Crystal record: SnCdSSe (Pm)

SnCdSSe was built from SnGeSSe (Pm; itself made from GeSe by substitution) by replacing Ge by Cd.

Structure relaxed by rev-vdW-DF2 in the program VASP.

Computing times, on virtual CPUs of a shared server
Method | k-points | One run
rev-vdW-DF2 (VASP) | 8×9×3 | 3.8 min on 2 CPUs
One run is the wall time to compute the 8-atom cell from scratch, at fixed geometry with those k-points, plus any analysis of its bands, orbitals and charges, which differs between methods.

An atom moved by 1.2 Å as the cell relaxed, so its bonds may not be those that it was built with. The density of states is a broadened average over interpolated bands, and can be 20% or more from the value at the Fermi level itself. The formation energy's elemental references include the S8 molecule.

Formation energy (eV/atom): rev-vdW-DF2 gives −0.513
Volume per atom (Å³): rev-vdW-DF2 gives 24.27
Density of states at E_F (states/eV per atom): rev-vdW-DF2 gives 0.09

It has no band gap in rev-vdW-DF2.

At 0 K, local-orbital LDA in the program CP2K finds no imaginary vibration at the zone centre.

The crystal is monoclinic (Pm). Its primitive cell in JSON:
{"lattice_angstrom": [[4.1423, 0.0, 0.0136], [0.0, 4.1178, 0.0], [0.036, 0.0, 11.3819]], "species": ["S", "S", "Cd", "Cd", "Se", "Se", "Sn", "Sn"], "fractional": [[0.2562, 0.5, 0.8697], [0.2837, 0.5, 0.39], [0.6827, 0.0, 0.8715], [0.2522, 0.5, 0.6284], [0.765, 0.0, 0.1114], [0.7707, 0.0, 0.6356], [0.2525, 0.5, 0.1111], [0.737, 0.0, 0.3824]]}